Relaxed structures: Zr5BN4

In Zr5BN4, one Zr atom in 15 (next to 1 B and 5 N) was replaced by Ti, Hf or Ta. All runs used one cell of 30 atoms, in which the atoms and the lattice relaxed.

Zr5BN4 (I4/m), relaxed in GAM (VASP):
{"group": "I4/m", "cell": {"a": 7.374, "c": 4.636}, "sites": [["B", "2b", 0, 0, 0.5], ["N", "8h", 0.1025, 0.3027, 0], ["Zr", "2a", 0, 0, 0], ["Zr", "8h", 0.0988, 0.2993, 0.5]]}

Zr5BN4 (I4/m), relaxed in r2SCAN+D3(BJ)-ATM (our DFT code):
{"group": "I4/m", "cell": {"a": 7.342, "c": 4.621}, "sites": [["B", "2b", 0, 0, 0.5], ["N", "8h", 0.1025, 0.3016, 0], ["Zr", "2a", 0, 0, 0], ["Zr", "8h", 0.0991, 0.3012, 0.5]]}

Zr5BN4 (I4/m), relaxed in HSE06 (our DFT code):
{"group": "I4/m", "cell": {"a": 7.323, "c": 4.609}, "sites": [["B", "2b", 0, 0, 0.5], ["N", "8h", 0.1026, 0.6983, 0], ["Zr", "2a", 0, 0, 0], ["Zr", "8h", 0.0988, 0.6986, 0.5]]}

Ti substituting for Zr (next to 1 B and 5 N) in Zr5BN4 (I4/m), 1 in 15, relaxed in r2SCAN (our DFT code):
30
Lattice="-0.0011 7.3224 0 7.3311 -0.0011 0 -3.665 -3.6606 -6.9203" pbc="T T T"
N -0.751 -2.208 -4.656
Zr 4.407 -1.459 -4.624
N 2.211 -0.752 -4.614
Zr -0.006 -0.012 -4.617
N -2.211 0.752 -4.615
Zr 2.937 1.453 -4.625
N 0.749 2.211 -4.616
Zr -1.451 2.948 -4.635
B 3.663 3.66 -4.614
Zr 1.443 4.394 -4.631
Zr 2.215 -0.714 -2.285
B -0.002 -0.001 -2.306
Zr 5.109 0.732 -2.289
N 2.914 1.453 -2.264
Zr 0.74 2.203 -2.296
N 5.876 2.908 -2.307
Zr 3.659 3.649 -2.304
N 1.454 4.413 -2.305
Zr -0.729 5.115 -2.296
N 4.414 5.871 -2.304
Zr 0.027 0.013 0
N 5.07 0.76 0
Ti 2.977 1.501 0
N 0.787 2.196 0
Zr 5.861 2.918 0
B 3.651 3.605 0
Zr 1.451 4.354 0
N 6.581 5.113 0
Zr 4.371 5.864 0
N 2.217 6.612 0

Ti substituting for Zr (next to 1 B and 5 N) in Zr5BN4 (I4/m), 1 in 15, relaxed in PBEsol (our DFT code):
30
Lattice="-0.0007 7.2624 0 7.2715 -0.0007 0 -3.6354 -3.6308 -6.8672" pbc="T T T"
N -0.746 -2.184 -4.625
Zr 4.379 -1.433 -4.588
N 2.187 -0.747 -4.578
Zr -0.005 -0.01 -4.581
N -2.186 0.748 -4.58
Zr 2.905 1.429 -4.585
N 0.743 2.185 -4.581
Zr -1.428 2.914 -4.596
B 3.633 3.63 -4.578
Zr 1.419 4.365 -4.595
Zr 2.208 -0.717 -2.271
B -0.002 0 -2.289
Zr 5.055 0.734 -2.272
Zr 0.743 2.199 -2.279
N 5.823 2.884 -2.289
Zr 3.63 3.621 -2.286
N 1.449 4.379 -2.287
Zr -0.731 5.06 -2.282
N 4.379 5.816 -2.287
N 2.889 1.447 -2.242
Zr 0.023 0.012 0
N 5.034 0.754 0
Ti 2.934 1.466 0
N 0.787 2.173 0
Zr 5.832 2.886 0
B 3.621 3.571 0
Zr 1.428 4.335 0
N 6.525 5.077 0
Zr 4.347 5.83 0
N 2.196 6.563 0

Ti substituting for Zr (next to 1 B and 5 N) in Zr5BN4 (I4/m), 1 in 15, relaxed in GAM (VASP):
30
Lattice="0.0006 7.3391 0 7.3445 0.0006 0 -3.6726 -3.6699 -6.9271" pbc="T T T"
N -0.753 -2.221 -4.669
Zr 4.414 -1.474 -4.629
N 2.223 -0.754 -4.618
Zr -0.004 -0.01 -4.621
N -2.222 0.753 -4.62
Zr 2.942 1.47 -4.629
N 0.749 2.225 -4.621
Zr -1.468 2.954 -4.638
B 3.669 3.67 -4.618
Zr 1.46 4.404 -4.634
Zr 2.204 -0.716 -2.289
B -0.003 0 -2.309
Zr 5.132 0.734 -2.294
N 2.92 1.449 -2.258
Zr 0.742 2.196 -2.298
N 5.896 2.916 -2.309
Zr 3.669 3.66 -2.306
N 1.451 4.423 -2.307
Zr -0.73 5.139 -2.299
N 4.422 5.895 -2.306
Zr 0.021 0.012 0
N 5.064 0.762 0
Ti 2.993 1.524 0
N 0.798 2.204 0
Zr 5.864 2.93 0
B 3.658 3.61 0
Zr 1.469 4.367 0
N 6.596 5.121 0
Zr 4.377 5.855 0
N 2.226 6.628 0

Ti substituting for Zr (next to 1 B and 5 N) in Zr5BN4 (I4/m), 1 in 15, relaxed in r2SCAN+D3(BJ)-ATM (our DFT code):
30
Lattice="-0.0011 7.3055 0 7.3139 -0.0011 0 -3.6564 -3.6522 -6.9047" pbc="T T T"
N -0.749 -2.202 -4.647
Zr 4.397 -1.455 -4.614
N 2.206 -0.751 -4.603
Zr -0.006 -0.011 -4.606
N -2.205 0.751 -4.605
Zr 2.929 1.449 -4.613
N 0.747 2.205 -4.606
Zr -1.447 2.94 -4.624
B 3.655 3.652 -4.604
Zr 1.439 4.384 -4.621
Zr 2.21 -0.713 -2.281
B -0.002 -0.001 -2.301
Zr 5.096 0.731 -2.284
N 2.908 1.45 -2.258
Zr 0.74 2.198 -2.291
N 5.862 2.902 -2.302
Zr 3.651 3.641 -2.298
N 1.451 4.403 -2.3
Zr -0.728 5.103 -2.291
N 4.403 5.857 -2.299
Zr 0.026 0.012 0
N 5.058 0.757 0
Ti 2.967 1.496 0
N 0.786 2.19 0
Zr 5.849 2.911 0
B 3.642 3.596 0
Zr 1.448 4.346 0
N 6.566 5.101 0
Zr 4.362 5.851 0
N 2.212 6.598 0

Ti substituting for Zr (next to 1 B and 5 N) in Zr5BN4 (I4/m), 1 in 15, relaxed in HSE06 (our DFT code):
30
Lattice="-0.0015 7.2849 0 7.295 -0.0015 0 -3.6468 -3.6417 -6.8875" pbc="T T T"
N -0.747 -2.196 -4.639
Zr 4.381 -1.449 -4.6
N 2.201 -0.749 -4.592
Zr -0.005 -0.013 -4.595
N -2.2 0.75 -4.593
Zr 2.923 1.444 -4.603
N 0.746 2.199 -4.594
Zr -1.443 2.935 -4.614
B 3.644 3.641 -4.593
Zr 1.436 4.369 -4.606
Zr 2.205 -0.709 -2.273
B -0.002 -0.001 -2.295
Zr 5.084 0.726 -2.282
Zr 0.733 2.194 -2.287
N 5.848 2.893 -2.296
Zr 3.642 3.629 -2.292
N 1.446 4.391 -2.294
Zr -0.725 5.088 -2.285
N 4.392 5.841 -2.293
N 2.9 1.445 -2.248
Zr 0.028 0.013 0
N 5.037 0.759 0
Ti 2.966 1.495 0
N 0.789 2.183 0
Zr 5.835 2.903 0
B 3.631 3.581 0
Zr 1.441 4.33 0
N 6.547 5.085 0
Zr 4.348 5.835 0
N 2.207 6.579 0

Hf substituting for Zr (next to 1 B and 5 N) in Zr5BN4 (I4/m), 1 in 15, relaxed in r2SCAN (our DFT code):
30
Lattice="0.0003 7.3535 0 7.3531 0.0003 0 -3.6767 -3.6769 -6.9398" pbc="T T T"
N -0.754 -2.221 -4.656
Zr 4.401 -1.461 -4.625
N 2.218 -0.754 -4.628
Zr 0.002 0.001 -4.627
N -2.218 0.754 -4.628
Zr 2.949 1.463 -4.628
N 0.754 2.216 -4.628
Zr -1.464 2.948 -4.624
B 3.675 3.676 -4.627
Zr 1.463 4.402 -4.622
Zr 2.213 -0.728 -2.316
B -0.002 -0.001 -2.313
Zr 5.14 0.725 -2.317
N 2.922 1.456 -2.284
Zr 0.725 2.215 -2.315
N 5.895 2.923 -2.312
Zr 3.679 3.678 -2.312
N 1.459 4.431 -2.312
Zr -0.727 5.139 -2.312
N 4.431 5.893 -2.312
Zr 0.001 0 0
N 5.104 0.761 0
Hf 2.949 1.465 0
N 0.78 2.208 0
Zr 5.891 2.948 0
B 3.674 3.668 0
Zr 1.464 4.404 0
N 6.599 5.133 0
Zr 4.407 5.89 0
N 2.228 6.628 0

Hf substituting for Zr (next to 1 B and 5 N) in Zr5BN4 (I4/m), 1 in 15, relaxed in PBEsol (our DFT code):
30
Lattice="0 7.2942 0 7.2941 0 0 -3.6471 -3.6471 -6.8879" pbc="T T T"
N -0.75 -2.197 -4.617
Zr 4.375 -1.436 -4.59
N 2.194 -0.749 -4.593
Zr 0.002 0.001 -4.593
N -2.194 0.749 -4.593
Zr 2.916 1.437 -4.593
N 0.749 2.192 -4.592
Zr -1.438 2.915 -4.59
B 3.645 3.646 -4.592
Zr 1.438 4.376 -4.588
Zr 2.209 -0.732 -2.298
B -0.002 -0.001 -2.296
Zr 5.085 0.729 -2.3
N 2.898 1.451 -2.271
Zr 0.728 2.211 -2.298
N 5.841 2.898 -2.295
Zr 3.649 3.648 -2.295
N 1.453 4.396 -2.295
Zr -0.731 5.084 -2.295
N 4.396 5.839 -2.295
Zr 0 0.001 0
N 5.074 0.754 0
Hf 2.916 1.44 0
N 0.771 2.186 0
Zr 5.858 2.915 0
B 3.645 3.639 0
Zr 1.438 4.378 0
N 6.545 5.099 0
Zr 4.38 5.856 0
N 2.202 6.57 0

Hf substituting for Zr (next to 1 B and 5 N) in Zr5BN4 (I4/m), 1 in 15, relaxed in GAM (VASP):
30
Lattice="0.0008 7.3681 0 7.3677 0.0008 0 -3.6842 -3.6844 -6.9458" pbc="T T T"
N -0.756 -2.232 -4.663
Zr 4.409 -1.478 -4.629
N 2.23 -0.754 -4.633
Zr 0.002 0.001 -4.631
N -2.229 0.754 -4.632
Zr 2.956 1.479 -4.632
N 0.755 2.228 -4.632
Zr -1.48 2.955 -4.628
B 3.683 3.684 -4.631
Zr 1.48 4.41 -4.627
Zr 2.203 -0.729 -2.317
B -0.002 -0.001 -2.315
Zr 5.163 0.726 -2.319
N 2.929 1.452 -2.283
Zr 0.726 2.205 -2.317
N 5.914 2.93 -2.313
Zr 3.686 3.685 -2.315
N 1.455 4.439 -2.313
Zr -0.727 5.163 -2.314
N 4.439 5.912 -2.314
Zr -0.001 0 0
N 5.102 0.763 0
Hf 2.954 1.48 0
N 0.786 2.219 0
Zr 5.89 2.954 0
B 3.683 3.677 0
Zr 1.481 4.414 0
N 6.613 5.135 0
Zr 4.416 5.889 0
N 2.242 6.646 0

Hf substituting for Zr (next to 1 B and 5 N) in Zr5BN4 (I4/m), 1 in 15, relaxed in r2SCAN+D3(BJ)-ATM (our DFT code):
30
Lattice="0.0003 7.3366 0 7.3363 0.0003 0 -3.6683 -3.6685 -6.9248" pbc="T T T"
N -0.753 -2.215 -4.646
Zr 4.392 -1.457 -4.615
N 2.212 -0.752 -4.618
Zr 0.002 0.001 -4.617
N -2.212 0.752 -4.618
Zr 2.941 1.459 -4.617
N 0.752 2.21 -4.618
Zr -1.46 2.94 -4.614
B 3.666 3.667 -4.617
Zr 1.459 4.393 -4.612
Zr 2.208 -0.728 -2.31
B -0.002 -0.001 -2.308
Zr 5.127 0.725 -2.312
N 2.916 1.454 -2.279
Zr 0.724 2.211 -2.31
N 5.881 2.917 -2.307
Zr 3.67 3.669 -2.307
N 1.456 4.421 -2.307
Zr -0.726 5.127 -2.308
N 4.42 5.879 -2.307
Zr 0.001 0.001 0
N 5.093 0.759 0
Hf 2.941 1.461 0
N 0.778 2.203 0
Zr 5.878 2.94 0
B 3.666 3.66 0
Zr 1.46 4.395 0
N 6.584 5.122 0
Zr 4.398 5.877 0
N 2.222 6.613 0

Hf substituting for Zr (next to 1 B and 5 N) in Zr5BN4 (I4/m), 1 in 15, relaxed in HSE06 (our DFT code):
30
Lattice="0.0003 7.3196 0 7.3186 0.0003 0 -3.6595 -3.6599 -6.9099" pbc="T T T"
N -0.751 -2.211 -4.63
Zr 4.379 -1.453 -4.605
N 2.208 -0.751 -4.608
Zr 0.002 0.002 -4.607
N -2.208 0.751 -4.608
Zr 2.937 1.454 -4.607
N 0.751 2.206 -4.608
Zr -1.455 2.935 -4.603
B 3.658 3.659 -4.607
Zr 1.455 4.38 -4.602
Zr 2.204 -0.725 -2.307
B -0.002 -0.001 -2.303
Zr 5.114 0.72 -2.307
N 2.908 1.449 -2.28
Zr 0.72 2.207 -2.305
N 5.867 2.909 -2.302
Zr 3.662 3.662 -2.303
N 1.452 4.411 -2.302
Zr -0.722 5.114 -2.303
N 4.41 5.866 -2.302
Zr 0 0 0
N 5.086 0.756 0
Hf 2.935 1.456 0
N 0.77 2.2 0
Zr 5.866 2.937 0
B 3.658 3.655 0
Zr 1.455 4.384 0
N 6.568 5.11 0
Zr 4.385 5.865 0
N 2.217 6.591 0

Ta substituting for Zr (next to 1 B and 5 N) in Zr5BN4 (I4/m), 1 in 15, relaxed in r2SCAN (our DFT code):
30
Lattice="0.0029 7.3371 0 7.3311 0.0029 0 -3.667 -3.67 -6.9257" pbc="T T T"
N -0.751 -2.212 -4.678
Zr 4.395 -1.459 -4.618
N 2.209 -0.753 -4.617
Zr 0.001 -0.003 -4.619
N -2.208 0.752 -4.62
Zr 2.937 1.461 -4.611
N 0.748 2.215 -4.619
Zr -1.456 2.94 -4.633
B 3.665 3.668 -4.618
Zr 1.45 4.395 -4.623
Zr 2.208 -0.727 -2.293
B -0.002 -0.002 -2.308
Zr 5.114 0.728 -2.302
Zr 0.731 2.208 -2.308
N 5.876 2.917 -2.309
Zr 3.668 3.667 -2.307
N 1.459 4.422 -2.305
Zr -0.727 5.128 -2.315
N 4.415 5.885 -2.307
N 2.916 1.458 -2.248
Zr 0.008 0.001 0
N 5.066 0.762 0
Ta 2.979 1.535 0
N 0.799 2.192 0
Zr 5.878 2.936 0
B 3.661 3.627 0
Zr 1.453 4.368 0
N 6.591 5.131 0
Zr 4.379 5.858 0
N 2.212 6.631 0

Ta substituting for Zr (next to 1 B and 5 N) in Zr5BN4 (I4/m), 1 in 15, relaxed in PBEsol (our DFT code):
30
Lattice="0.0013 7.2758 0 7.274 0.0013 0 -3.6377 -3.6386 -6.8737" pbc="T T T"
N -0.746 -2.188 -4.638
Zr 4.371 -1.433 -4.584
N 2.185 -0.748 -4.583
Zr 0.001 -0.002 -4.585
N -2.184 0.748 -4.585
Zr 2.905 1.434 -4.574
N 0.742 2.189 -4.585
Zr -1.432 2.908 -4.594
B 3.636 3.637 -4.583
Zr 1.425 4.367 -4.588
Zr 2.205 -0.729 -2.279
B -0.002 -0.001 -2.291
Zr 5.061 0.729 -2.285
Zr 0.734 2.204 -2.29
N 5.823 2.89 -2.291
Zr 3.639 3.637 -2.289
N 1.453 4.386 -2.289
Zr -0.732 5.071 -2.3
N 4.38 5.827 -2.289
N 2.892 1.451 -2.235
Zr 0.005 0.001 0
N 5.036 0.756 0
Ta 2.933 1.493 0
N 0.794 2.172 0
Zr 5.85 2.899 0
B 3.632 3.594 0
Zr 1.429 4.351 0
N 6.534 5.09 0
Zr 4.357 5.827 0
N 2.191 6.574 0

Ta substituting for Zr (next to 1 B and 5 N) in Zr5BN4 (I4/m), 1 in 15, relaxed in GAM (VASP):
30
Lattice="0.0055 7.3576 0 7.3463 0.0055 0 -3.6759 -3.6815 -6.9283" pbc="T T T"
N -0.755 -2.229 -4.688
Zr 4.401 -1.476 -4.618
N 2.224 -0.755 -4.619
Zr 0 -0.007 -4.625
N -2.222 0.752 -4.623
Zr 2.943 1.479 -4.621
N 0.75 2.231 -4.621
Zr -1.473 2.947 -4.634
B 3.674 3.68 -4.619
Zr 1.471 4.41 -4.62
Zr 2.198 -0.729 -2.295
B -0.002 -0.002 -2.309
Zr 5.141 0.734 -2.308
Zr 0.73 2.2 -2.31
N 5.9 2.926 -2.309
Zr 3.676 3.675 -2.303
N 1.454 4.433 -2.305
Zr -0.727 5.155 -2.307
N 4.426 5.913 -2.308
N 2.921 1.453 -2.241
Zr 0.007 0.004 0
N 5.063 0.764 0
Ta 3.001 1.556 0
N 0.803 2.199 0
Zr 5.865 2.95 0
B 3.674 3.655 0
Zr 1.48 4.371 0
N 6.612 5.145 0
Zr 4.386 5.862 0
N 2.221 6.655 0

Ta substituting for Zr (next to 1 B and 5 N) in Zr5BN4 (I4/m), 1 in 15, relaxed in r2SCAN+D3(BJ)-ATM (our DFT code):
30
Lattice="0.0027 7.32 0 7.3148 0.0027 0 -3.6588 -3.6614 -6.9102" pbc="T T T"
N -0.75 -2.207 -4.666
Zr 4.386 -1.455 -4.608
N 2.204 -0.751 -4.606
Zr 0.001 -0.003 -4.608
N -2.203 0.75 -4.61
Zr 2.929 1.456 -4.6
N 0.746 2.209 -4.609
Zr -1.452 2.933 -4.622
B 3.657 3.659 -4.608
Zr 1.446 4.386 -4.613
Zr 2.204 -0.726 -2.288
B -0.002 -0.002 -2.303
Zr 5.102 0.727 -2.297
Zr 0.73 2.204 -2.302
N 5.862 2.91 -2.304
Zr 3.66 3.658 -2.302
N 1.456 4.411 -2.3
Zr -0.727 5.115 -2.31
N 4.405 5.87 -2.302
N 2.909 1.455 -2.244
Zr 0.007 0.002 0
N 5.056 0.759 0
Ta 2.97 1.529 0
N 0.797 2.187 0
Zr 5.866 2.929 0
B 3.653 3.619 0
Zr 1.45 4.36 0
N 6.576 5.119 0
Zr 4.37 5.845 0
N 2.207 6.617 0

Ta substituting for Zr (next to 1 B and 5 N) in Zr5BN4 (I4/m), 1 in 15, relaxed in HSE06 (our DFT code):
30
Lattice="0.0036 7.3003 0 7.2961 0.0036 0 -3.6498 -3.652 -6.8942" pbc="T T T"
N -0.749 -2.201 -4.648
Zr 4.374 -1.45 -4.599
N 2.198 -0.75 -4.595
Zr 0 -0.004 -4.598
N -2.198 0.748 -4.599
Zr 2.925 1.452 -4.588
N 0.746 2.205 -4.598
Zr -1.447 2.928 -4.612
B 3.648 3.65 -4.597
Zr 1.441 4.374 -4.604
Zr 2.199 -0.721 -2.282
B -0.001 -0.002 -2.298
Zr 5.087 0.725 -2.29
Zr 0.728 2.199 -2.296
N 5.848 2.902 -2.299
Zr 3.65 3.648 -2.296
N 1.452 4.4 -2.295
Zr -0.722 5.1 -2.306
N 4.395 5.857 -2.296
N 2.901 1.451 -2.246
Zr 0.005 0.003 0
N 5.051 0.756 0
Ta 2.965 1.52 0
N 0.79 2.183 0
Zr 5.852 2.925 0
B 3.645 3.612 0
Zr 1.445 4.345 0
N 6.56 5.107 0
Zr 4.357 5.83 0
N 2.202 6.596 0
